Relaxed structures: Cu2CdSiS4

In Cu2CdSiS4, one Cd atom in 4 was replaced by Gd or Er. All runs used one cell of 32 atoms, in which the atoms and the lattice relaxed.

Cu2CdSiS4 (Pmn21), relaxed in PBEsol:
{"group": "Pmn2_1", "cell": {"a": 7.542, "b": 6.39, "c": 6.192}, "sites": [["Cd", "2a", 0, 0.3479, 0.4973], ["Cu", "4b", 0.2482, 0.1748, 0], ["S", "2a", 0, 0.3548, 0.9037], ["S", "2a", 0, 0.7098, 0.3393], ["S", "4b", 0.2259, 0.8426, 0.864], ["Si", "2a", 0, 0.6802, 0.9931]]}

Cu2CdSiS4 (Pmn21), relaxed in PBE0:
{"group": "Pmn2_1", "cell": {"a": 7.638, "b": 6.504, "c": 6.266}, "sites": [["Cd", "2a", 0, 0.348, 0.4953], ["Cu", "4b", 0.2479, 0.1758, 0.9999], ["S", "2a", 0, 0.364, 0.9011], ["S", "2a", 0, 0.7049, 0.3339], ["S", "4b", 0.2234, 0.8381, 0.8689], ["Si", "2a", 0, 0.6806, 0.9934]]}

Gd substituting for Cd in Cu2CdSiS4 (Pmn21), 1 in 4, spin-polarized, relaxed in PBEsol:
32
Lattice="0 6.3194 6.1314 0 -6.3422 6.1552 7.7596 -0.0114 6.1433" pbc="T T T"
Cd 0 -2.331 2.985
Cu 1.956 1.098 3.096
S 2.005 -1.064 3.906
S 0 1.829 3.968
Cu 5.823 -1.15 6.123
Si 0 1.945 6.107
Si 0 -4.362 6.232
Cu 1.879 -1.194 6.196
Cd 3.906 2.148 6.167
S 0 4.083 6.519
S 0 -2.297 6.864
S 1.749 0.986 6.929
S 1.747 -5.359 6.997
S 6.013 0.972 6.985
S 3.89 -1.834 7.108
Cu 5.804 1.087 9.239
Cu 1.954 1.173 9.162
Si 3.756 4.301 9.238
Si 4.003 -2.03 9.25
Gd 0 -1.858 9.632
S 3.874 -4.105 9.794
S 3.886 2.226 9.782
S 5.755 -1.075 10.05
S 2.436 -0.868 10.095
S 5.324 5.463 10.083
S 0 1.654 10.206
Cu 1.936 -1.161 12.266
Cu 5.881 -1.206 12.339
Cd 3.854 2.137 12.31
S 6.011 0.975 13.072
S 3.87 -1.846 13.251
Cu 5.806 1.162 15.305

Gd substituting for Cd in Cu2CdSiS4 (Pmn21), 1 in 4, spin-polarized, relaxed in r2SCAN:
32
Lattice="0 6.4016 6.1687 0 -6.4415 6.2101 7.7858 -0.02 6.1894" pbc="T T T"
Cd 0 -2.28 3.019
Cu 1.975 1.118 3.101
S 2.059 -1.075 3.92
S 0 1.769 4.052
Cu 1.901 -1.209 6.234
Cu 5.866 -1.163 6.17
Si 0 1.927 6.181
Cd 3.912 2.163 6.214
Si 0 -4.388 6.263
S 0 4.071 6.575
S 0 -2.334 6.902
S 1.724 -5.42 7.03
S 1.753 0.988 7.003
S 6.061 1.002 7.009
S 3.917 -1.891 7.178
Si 3.989 -2.061 9.316
Cu 5.811 1.098 9.29
Cu 1.962 1.166 9.263
Si 3.797 4.36 9.295
Gd 0 -2.066 9.69
S 3.885 -4.134 9.874
S 3.901 2.287 9.853
S 5.726 -1.095 10.109
S 2.386 -0.932 10.149
S 5.4 5.49 10.129
S 0 1.792 10.274
Cu 1.92 -1.183 12.36
Cu 5.885 -1.229 12.424
Cd 3.874 2.143 12.403
S 6.033 0.968 13.193
S 3.869 -1.911 13.367
Cu 5.824 1.146 15.452
